Ca4V3O10 (I4/mmm)

This crystal was built from Sr4V3O10 (I4/mmm) by replacing Sr by Ca.

How was it computed?
Structure relaxed by r2SCAN in the program VASP. Relaxed separately: PBEsol (VASP) and the machine-learned potential SevenNet-0.

Computing times, on virtual CPUs of a shared Intel Xeon server
Method | k-points | One run
r2SCAN (VASP) | 8×8×8 | not given
PBEsol (VASP) | 8×8×8 | not given
SevenNet-0 | n/a | under 1 s on 1 CPU
PBEsol+DMFT (w2dynamics) | 10×10×10 | 29 min on 8 CPUs
One run is the wall time to compute the 17-atom cell from scratch, at fixed geometry with those k-points, plus any analysis of its bands, orbitals and charges, which differs between methods. DMFT's k-points and times are for primitive cells, which can have fewer atoms, and one run covers its bands and all the iterations of its loop.

A machine-learned potential finds that this structure, once disturbed, distorts and gains at least 22 meV per atom. r2SCAN tends to overstate a metal's moments. r2SCAN often misses the gap of magnetic compounds like this one. The density of states is a broadened average over interpolated bands, and can be 20% or more from the value at the Fermi level itself. The spins were started parallel, and another order may lie lower.

Where are the atoms?
data_Ca4V3O10
_symmetry_space_group_name_H-M 'I4/mmm'
_symmetry_Int_Tables_number 139
_cell_length_a 3.772
_cell_length_b 3.772
_cell_length_c 27.007
_cell_angle_alpha 90
_cell_angle_beta 90
_cell_angle_gamma 90
loop_
_atom_site_label
_atom_site_fract_x
_atom_site_fract_y
_atom_site_fract_z
O1 0 0.5 0
O2 0 0 0.0698
O3 0 0 0.2127
O4 0 0.5 0.1403
V1 0 0 0
V2 0 0 0.1413
Ca1 0 0 0.2966
Ca2 0 0 0.4309

What does the calculation predict?
Property | Method and value
Formation energy (eV/atom) | r2SCAN gives −3.062
Spin moment per atom (μB) | r2SCAN gives 0.18, PBEsol gives 0.04
Volume per atom (Å³) | r2SCAN gives 11.30, SevenNet-0 gives 11.89
Bulk modulus (GPa) | SevenNet-0 gives 138
Density of states within 0.4 eV of E_F (states/eV per atom) | r2SCAN gives 0.29, PBEsol gives 0.31

It has no band gap in r2SCAN, and the states at the Fermi level are mainly V d. Dynamical mean-field theory (PBEsol+DMFT in w2dynamics; U = 5.8 eV and J = 0.64 eV on V d; a static U of 8 eV on O p) describes the paramagnet at 600 K. Such results depend on U and J, and some true Mott insulators stay metals. The paramagnet is a Fermi liquid. It has a mass enhancement of 2.0 and unscreened d moments of up to 0.8 μB. These are doubtful, since the loop parted the V sites' d counts by 0.6 electrons, which may be an artefact of its fixed density.

What is known of its stability?
At 0 K, SevenNet-0 finds it unstable, with imaginary vibration in a supercell of 68 atoms (down to 186i cm⁻¹).